Relaxed structures: SrZn2Sn2

Films of SrZn2Sn2 with (100) faces were cut to different thicknesses. Each has the bulk's composition, and bare surfaces. The in-plane lattice was held at the bulk's, and all atoms relaxed.

SrZn2Sn2 (P21/m), relaxed in r2SCAN+rVV10:
{"group": "P2_1/m", "cell": {"a": 4.626, "b": 4.574, "c": 11.268, "beta": 90.87}, "sites": [["Sn", "2e", 0.2538, 0.25, 0.4993], ["Sn", "2e", 0.2888, 0.75, 0.8702], ["Sr", "2e", 0.2343, 0.75, 0.2441], ["Zn", "2e", 0.2109, 0.25, 0.0007], ["Zn", "2e", 0.2484, 0.75, 0.639]]}

The (100) surface of SrZn2Sn2 (P21/m), 4.7 Å film, relaxed in r2SCAN:
10
Lattice="4.6029 0 0 0 11.3219 0 0 0 15.7978" pbc="T T F"
Sn 1.151 1.402 6.557
Sn 3.452 5.638 6.613
Zn 1.151 4.072 6.776
Sr 1.151 8.311 6.995
Zn 3.452 11.314 7.026
Sr 3.452 2.834 8.802
Zn 1.151 11.153 8.772
Zn 3.452 7.073 9.022
Sn 1.151 5.507 9.185
Sn 3.452 9.743 9.241

The (100) surface of SrZn2Sn2 (P21/m), 4.7 Å film, relaxed in PBEsol:
10
Lattice="4.5039 0 0 0 11.2054 0 0 0 15.7978" pbc="T T F"
Sn 1.126 1.382 6.507
Sn 3.378 5.608 6.625
Zn 1.126 4.032 6.76
Sr 1.126 8.242 7.004
Zn 3.378 11.159 7.05
Zn 1.126 11.077 8.748
Sr 3.378 2.788 8.794
Zn 3.378 6.998 9.038
Sn 1.126 5.422 9.173
Sn 3.378 9.648 9.291

The (100) surface of SrZn2Sn2 (P21/m), 4.7 Å film, relaxed in r2SCAN+rVV10:
10
Lattice="4.5748 0 0 0 11.2654 0 0 0 15.7978" pbc="T T F"
Sn 1.144 1.392 6.541
Sn 3.431 5.614 6.617
Zn 1.144 4.051 6.774
Sr 1.144 8.278 6.981
Zn 3.431 11.248 7.036
Sr 3.431 2.811 8.817
Zn 1.144 11.106 8.761
Zn 3.431 7.038 9.024
Sn 1.144 5.475 9.18
Sn 3.431 9.696 9.256

The (100) surface of SrZn2Sn2 (P21/m), 9.4 Å film, relaxed in r2SCAN:
20
Lattice="4.6029 0 0 0 11.3219 0 0 0 20.4775" pbc="T T F"
Sn 3.452 5.557 6.546
Sn 1.151 1.277 6.626
Zn 1.151 3.955 6.68
Zn 3.452 0.019 6.909
Sr 1.151 8.357 6.907
Sn 1.151 5.452 8.995
Zn 3.452 7.006 9.04
Sn 3.452 9.667 9.041
Sr 3.452 2.705 9.054
Zn 1.151 11.275 9.086
Sn 1.151 1.389 11.436
Zn 1.151 4.05 11.437
Sr 1.151 8.351 11.424
Zn 3.452 11.103 11.392
Sn 3.452 5.604 11.483
Sr 3.452 2.699 13.57
Zn 1.151 11.037 13.569
Zn 3.452 7.1 13.798
Sn 1.151 5.499 13.932
Sn 3.452 9.778 13.852

The (100) surface of SrZn2Sn2 (P21/m), 9.4 Å film, relaxed in PBEsol:
20
Lattice="4.5039 0 0 0 11.2054 0 0 0 20.4775" pbc="T T F"
Sn 1.126 1.28 6.593
Sn 3.378 5.534 6.562
Zn 1.126 3.937 6.668
Sr 1.126 8.296 6.934
Zn 3.378 11.194 6.959
Sn 1.126 5.388 9.002
Zn 3.378 6.942 9.047
Zn 1.126 11.171 9.045
Sr 3.378 2.678 9.053
Sn 3.378 9.569 9.091
Sn 1.126 1.373 11.387
Zn 1.126 4.001 11.431
Sr 1.126 8.264 11.425
Zn 3.378 10.977 11.433
Sn 3.378 5.555 11.475
Sr 3.378 2.646 13.544
Zn 1.126 10.953 13.519
Zn 3.378 7.006 13.809
Sn 1.126 5.408 13.915
Sn 3.378 9.662 13.884

The (100) surface of SrZn2Sn2 (P21/m), 9.4 Å film, relaxed in r2SCAN+rVV10:
20
Lattice="4.5748 0 0 0 11.2654 0 0 0 20.4775" pbc="T T F"
Sn 1.144 1.271 6.635
Sn 3.431 5.535 6.56
Zn 1.144 3.938 6.689
Zn 3.431 0.007 6.934
Sr 1.144 8.329 6.908
Sn 1.144 5.426 8.998
Zn 3.431 6.971 9.048
Sr 3.431 2.692 9.057
Sn 3.431 9.614 9.058
Zn 1.144 11.215 9.087
Sn 1.144 1.387 11.42
Zn 1.144 4.03 11.43
Sr 1.144 8.308 11.42
Zn 3.431 11.051 11.39
Sn 3.431 5.574 11.479
Zn 1.144 10.994 13.544
Sr 3.431 2.672 13.57
Zn 3.431 7.063 13.789
Sn 3.431 9.729 13.843
Sn 1.144 5.466 13.917

The (100) surface of SrZn2Sn2 (P21/m), 14.0 Å film, relaxed in r2SCAN:
30
Lattice="4.6029 0 0 0 11.3219 0 0 0 25.1572" pbc="T T F"
Sn 3.452 5.474 6.629
Sn 1.151 1.17 6.686
Zn 1.151 3.82 6.724
Sr 1.151 8.339 6.941
Zn 3.452 11.237 6.916
Sn 1.151 5.397 8.988
Sr 3.452 2.585 9.098
Zn 3.452 6.964 9.066
Sn 3.452 9.6 9.056
Zn 1.151 11.21 9.156
Zn 3.452 11.141 11.338
Zn 1.151 3.911 11.367
Sr 1.151 8.344 11.412
Sn 1.151 1.3 11.508
Sn 3.452 5.489 11.453
Sn 3.452 9.668 13.65
Sr 3.452 2.623 13.745
Sn 1.151 5.478 13.704
Zn 3.452 7.056 13.79
Zn 1.151 11.148 13.819
Zn 3.452 11.079 16.001
Sn 1.151 1.367 16.101
Zn 1.151 4.003 16.091
Sr 1.151 8.382 16.059
Sn 3.452 5.57 16.169
Sr 3.452 2.628 18.216
Zn 1.151 11.052 18.242
Zn 3.452 7.148 18.433
Sn 1.151 5.493 18.529
Sn 3.452 9.797 18.471

The (100) surface of SrZn2Sn2 (P21/m), 14.0 Å film, relaxed in PBEsol:
30
Lattice="4.5039 0 0 0 11.2054 0 0 0 25.1572" pbc="T T F"
Sn 3.378 5.467 6.591
Sn 1.126 1.191 6.67
Zn 1.126 3.822 6.682
Sr 1.126 8.286 6.951
Zn 3.378 11.098 6.964
Sn 1.126 5.324 8.98
Zn 3.378 6.898 9.031
Sr 3.378 2.575 9.111
Sn 3.378 9.508 9.106
Zn 1.126 11.122 9.134
Zn 1.126 3.887 11.382
Sn 3.378 5.463 11.424
Sr 1.126 8.245 11.418
Zn 3.378 11.017 11.375
Sn 1.126 1.301 11.488
Sr 3.378 2.61 13.739
Sn 1.126 5.391 13.733
Sn 3.378 9.553 13.669
Zn 3.378 6.967 13.775
Zn 1.126 11.043 13.782
Sr 1.126 8.279 16.046
Zn 3.378 10.938 16.023
Sn 1.126 1.347 16.051
Zn 1.126 3.956 16.126
Sn 3.378 5.53 16.177
Sr 3.378 2.569 18.206
Zn 1.126 10.962 18.193
Zn 3.378 7.032 18.475
Sn 3.378 9.664 18.487
Sn 1.126 5.387 18.566

The (100) surface of SrZn2Sn2 (P21/m), 14.0 Å film, relaxed in r2SCAN+rVV10:
30
Lattice="4.5748 0 0 0 11.2654 0 0 0 25.1572" pbc="T T F"
Sn 3.431 5.459 6.64
Sn 1.144 1.174 6.706
Zn 1.144 3.815 6.738
Sr 1.144 8.308 6.949
Zn 3.431 11.178 6.952
Sn 1.144 5.371 9.006
Sr 3.431 2.582 9.114
Zn 3.431 6.931 9.074
Sn 3.431 9.553 9.085
Zn 1.144 11.157 9.168
Zn 1.144 3.896 11.379
Sr 1.144 8.294 11.419
Zn 3.431 11.085 11.354
Sn 1.144 1.299 11.506
Sn 3.431 5.466 11.451
Sr 3.431 2.618 13.738
Sn 1.144 5.447 13.706
Sn 3.431 9.613 13.651
Zn 3.431 7.016 13.778
Zn 1.144 11.092 13.803
Sr 1.144 8.331 16.043
Zn 3.431 11.021 15.989
Sn 1.144 1.36 16.072
Zn 1.144 3.981 16.083
Sn 3.431 5.541 16.152
Sr 3.431 2.604 18.208
Zn 1.144 11 18.205
Zn 3.431 7.098 18.42
Sn 1.144 5.453 18.517
Sn 3.431 9.739 18.452

The (100) surface of SrZn2Sn2 (P21/m), 18.7 Å film, relaxed in r2SCAN:
40
Lattice="4.6029 0 0 0 11.3219 0 0 0 29.8369" pbc="T T F"
Sn 1.151 1.095 6.735
Sn 3.452 5.384 6.702
Zn 1.151 3.743 6.775
Zn 3.452 11.164 6.932
Sr 1.151 8.246 6.986
Sn 1.151 5.334 9.031
Sr 3.452 2.506 9.128
Zn 3.452 6.893 9.123
Sn 3.452 9.524 9.071
Zn 1.151 11.129 9.197
Zn 3.452 11.067 11.347
Zn 1.151 3.828 11.382
Sr 1.151 8.298 11.433
Sn 3.452 5.404 11.498
Sn 1.151 1.222 11.551
Sn 1.151 5.427 13.716
Sn 3.452 9.609 13.654
Sr 3.452 2.517 13.8
Zn 3.452 7.004 13.805
Zn 1.151 11.091 13.872
Zn 1.151 3.874 16.032
Sr 1.151 8.361 16.037
Zn 3.452 11.11 15.965
Sn 3.452 5.452 16.121
Sn 1.151 1.269 16.183
Sn 1.151 5.474 18.339
Sn 3.452 9.656 18.286
Sr 3.452 2.58 18.404
Zn 3.452 7.051 18.455
Zn 1.151 11.134 18.49
Zn 3.452 11.072 20.64
Zn 1.151 3.986 20.714
Sr 1.151 8.372 20.709
Sn 1.151 1.355 20.766
Sn 3.452 5.545 20.806
Sr 3.452 2.632 22.851
Zn 1.151 11.036 22.905
Sn 1.151 5.495 23.135
Zn 3.452 7.136 23.062
Sn 3.452 9.783 23.102

The (100) surface of SrZn2Sn2 (P21/m), 18.7 Å film, relaxed in PBEsol:
40
Lattice="4.5039 0 0 0 11.2054 0 0 0 29.8369" pbc="T T F"
Sn 3.378 5.38 6.585
Sn 1.126 1.123 6.707
Zn 1.126 3.757 6.686
Sr 1.126 8.199 6.95
Zn 3.378 11.028 6.944
Sn 1.126 5.264 8.988
Zn 3.378 6.824 9.019
Sr 3.378 2.507 9.12
Sn 3.378 9.435 9.087
Zn 1.126 11.047 9.167
Zn 1.126 3.809 11.376
Sn 3.378 5.396 11.411
Sr 1.126 8.202 11.409
Zn 3.378 10.948 11.356
Sn 1.126 1.224 11.537
Sn 1.126 5.329 13.731
Zn 3.378 6.916 13.739
Sn 3.378 9.505 13.655
Sr 3.378 2.516 13.798
Zn 1.126 11.006 13.866
Sr 1.126 8.25 16.038
Zn 3.378 10.966 15.971
Zn 1.126 3.851 16.098
Sn 3.378 5.438 16.106
Sn 1.126 1.261 16.182
Sn 3.378 9.543 18.3
Sr 3.378 2.565 18.428
Sn 1.126 5.371 18.426
Zn 3.378 6.958 18.461
Zn 1.126 11.024 18.481
Sn 1.126 1.332 20.75
Sr 1.126 8.26 20.717
Zn 3.378 10.925 20.67
Zn 1.126 3.943 20.818
Sn 3.378 5.503 20.849
Sr 3.378 2.567 22.887
Zn 1.126 10.944 22.893
Sn 3.378 9.644 23.13
Zn 3.378 7.01 23.151
Sn 1.126 5.387 23.252

The (100) surface of SrZn2Sn2 (P21/m), 18.7 Å film, relaxed in r2SCAN+rVV10:
40
Lattice="4.5748 0 0 0 11.2654 0 0 0 29.8369" pbc="T T F"
Sn 3.431 5.37 6.704
Sn 1.144 1.097 6.764
Zn 1.144 3.736 6.79
Sr 1.144 8.223 6.996
Zn 3.431 11.101 6.972
Sn 1.144 5.306 9.051
Zn 3.431 6.859 9.128
Sn 3.431 9.477 9.105
Sr 3.431 2.501 9.151
Zn 1.144 11.077 9.22
Zn 1.144 3.813 11.404
Sr 1.144 8.25 11.446
Zn 3.431 11.013 11.37
Sn 3.431 5.384 11.493
Sn 1.144 1.221 11.562
Sn 1.144 5.393 13.729
Sn 3.431 9.558 13.662
Sr 3.431 2.514 13.804
Zn 3.431 6.966 13.792
Zn 1.144 11.039 13.875
Zn 1.144 3.858 16.045
Sr 1.144 8.311 16.033
Zn 3.431 11.051 15.962
Sn 3.431 5.431 16.108
Sn 1.144 1.266 16.175
Sn 1.144 5.44 18.344
Sn 3.431 9.603 18.275
Sr 3.431 2.575 18.391
Zn 3.431 7.011 18.433
Zn 1.144 11.077 18.467
Zn 3.431 11.013 20.617
Sn 1.144 1.348 20.732
Zn 1.144 3.965 20.709
Sr 1.144 8.323 20.685
Sn 3.431 5.518 20.786
Sr 3.431 2.602 22.841
Zn 1.144 10.988 22.865
Zn 3.431 7.088 23.047
Sn 1.144 5.454 23.133
Sn 3.431 9.727 23.073
